Relaxed structures: Y2Sc2AlN5

In Y2Sc2AlN5, one Y atom in 6 (site 1 of 2) was replaced by Ca, Sr or Hf. All runs used one cell of 30 atoms, in which the atoms and the lattice relaxed.

Ca substituting for Y (site 1 of 2) in Y2Sc2AlN5 (R3m), 1 in 6, relaxed in PBEsol (VASP):
30
Lattice="-4.8414 -2.7952 -0.0004 4.8416 -2.7955 0.0002 1.6146 0.9322 13.1122" pbc="T T T"
N 0.001 -1.91 1.422
N -3.187 -1.84 1.422
N 3.188 -1.84 1.422
Y 0 -3.733 2.817
Y -1.609 -0.929 2.817
Y 1.609 -0.929 2.817
N -1.613 -2.795 4.293
N 1.615 -2.795 4.293
N 0.001 0 4.291
Al -3.223 -1.861 5.364
Al 0.001 -1.867 5.363
Al 3.225 -1.861 5.363
N 0.001 -3.728 6.492
N -1.615 -0.932 6.492
N 1.614 -0.931 6.492
Sc -1.611 -2.796 7.763
Sc 1.614 -2.792 7.763
Sc -0.002 -0.001 7.761
N -3.228 -1.863 9.027
N 0 -1.864 9.011
N 3.228 -1.864 9.011
Sc 0.004 -3.729 10.339
Sc -1.616 -0.933 10.339
Sc 1.614 -0.928 10.339
N -1.576 -2.817 11.558
N 1.614 -2.752 11.558
N -0.037 -0.021 11.558
Ca -3.227 -1.863 13.049
Y 0.001 -1.863 13.055
Y 3.229 -1.863 13.055

Sr substituting for Y (site 1 of 2) in Y2Sc2AlN5 (R3m), 1 in 6, relaxed in PBEsol (VASP):
30
Lattice="-4.8648 -2.8087 -0.0004 4.865 -2.8091 0.0002 1.6223 0.9366 13.1825" pbc="T T T"
N 0.001 -1.96 1.469
N -3.167 -1.828 1.468
N 3.168 -1.829 1.469
Y 0.001 -3.752 2.862
Y -1.616 -0.933 2.862
Y 1.616 -0.933 2.862
N -1.62 -2.808 4.331
N 1.623 -2.808 4.331
N 0.001 0 4.333
Al -3.237 -1.869 5.402
Al 0.001 -1.878 5.401
Al 3.239 -1.869 5.401
N 0.001 -3.745 6.528
N -1.624 -0.937 6.529
N 1.622 -0.936 6.529
Sc -1.619 -2.81 7.795
Sc 1.622 -2.806 7.796
Sc -0.002 -0.001 7.792
N 0 -1.873 9.039
N 3.243 -1.873 9.039
N -3.243 -1.873 9.059
Sc -0.002 -3.744 10.364
Sc -1.618 -0.934 10.364
Sc 1.622 -0.939 10.364
N -1.541 -2.855 11.583
N 1.622 -2.716 11.583
N -0.08 -0.046 11.583
Sr -3.242 -1.872 13.112
Y 0.001 -1.872 13.13
Y 3.244 -1.872 13.13

Hf substituting for Y (site 1 of 2) in Y2Sc2AlN5 (R3m), 1 in 6, relaxed in PBEsol (VASP):
30
Lattice="-4.8175 -2.7814 -0.0003 4.8176 -2.7815 0.0002 1.6065 0.9275 13.0073" pbc="T T T"
N -3.285 -1.896 1.303
N 3.284 -1.895 1.302
N 0.001 -1.772 1.302
Y 0.001 -3.704 2.782
Y -1.61 -0.929 2.783
Y 1.611 -0.929 2.782
N -1.606 -2.782 4.216
N 1.605 -2.781 4.216
N 0 0 4.201
Al -3.213 -1.855 5.321
Al 0.001 -1.852 5.321
Al 3.214 -1.855 5.321
N 0.001 -3.711 6.433
N -1.603 -0.926 6.431
N 1.604 -0.925 6.433
Sc -1.605 -2.781 7.708
Sc 1.606 -2.781 7.709
Sc 0 0 7.71
N -3.21 -1.853 8.996
N 0.001 -1.855 9.001
N 3.211 -1.853 9.001
Sc 0.007 -3.712 10.262
Sc -1.612 -0.931 10.262
Sc 1.606 -0.92 10.263
N 1.605 -2.866 11.581
N -1.679 -2.739 11.581
N 0.076 0.044 11.579
Hf -3.211 -1.854 12.946
Y 0 -1.853 12.937
Y 3.213 -1.855 12.937
